AgBi3O4Br2 (Amm2)

The starting structure is a calculated one, made by putting other elements into a structure from the Materials Project or the Crystallography Open Database and relaxing it with the learned potential PET-OMat.

Structure relaxed by PBEsol in our DFT code. Also run on that structure: the hybrid HSE06 (our DFT code) and r2SCAN (VASP). Relaxed separately: the machine-learned potential SevenNet-0.

Computing times, on virtual CPUs of a shared AMD EPYC server
Method | k-points | One run
PBEsol (our DFT code) | 5×5×5 | 39 s on 1 CPU
r2SCAN (VASP) | 5×5×5 | not given
HSE06 (our DFT code) | 3×3×3 | 67 s on 1 CPU
HSE12 (our DFT code) | 3×3×3 | 73 s on 1 CPU
SevenNet-0 | n/a | under 1 s on 1 CPU
One run is the wall time to compute the 10-atom cell from scratch, at fixed geometry with those k-points, plus any analysis of its bands, orbitals and charges, which differs between methods. Semilocal runs correct the energies, forces and stresses of HSE06 (our DFT code) and HSE12 (our DFT code) for a coarse k-mesh, and a single run's time leaves them out.

Spin-orbit coupling is left out of the properties listed below, though the crystal holds Bi. The formation energy's elemental references include the Br2 molecule. The HSE06 k-mesh is coarse, which can put its gap about 0.05 eV off.

Property | PBEsol | HSE06 | SevenNet-0 | r2SCAN
Band gap (eV) | 1.50 | 3.00 | n/a | 2.03
Formation energy (eV/atom) | −1.071 | n/a | −1.081 | n/a
Volume per atom (Å³) | 18.86 | n/a | 20.08 | n/a
Harmonic-mean electron mass (m_e) | 0.396 | 0.426 | n/a | 0.433
Highest TO phonon at Γ (cm⁻¹) | 543 | n/a | 529 | n/a

In PBEsol the gap is nearly direct; the valence edge is mainly O p and Ag d.

At 0 K, PBEsol finds almost no stiffness against one strain.

The crystal is orthorhombic (Amm2). Its primitive cell in POSCAR format:
AgBi3O4Br2
1.0
5.5196 0 0
0 2.768 6.1723
0 -2.768 6.1723
O Br Ag Bi
4 2 1 3
Direct
0.7438 0.8572 0.3712
0.2562 0.3712 0.8572
0.2562 0.8572 0.3712
0.7438 0.3712 0.8572
0 0.3615 0.3615
0.5 0.8715 0.8715
0 0.9981 0.9981
0 0.7043 0.7043
0.5 0.5199 0.5199
0.5 0.2022 0.2022

Ag has 4 Br at 3.17 to 3.24 and 4 O at 2.47 Å; Bi has 4 Br at 3.32 to 3.47 and 4 O at 2.23 to 2.25 Å.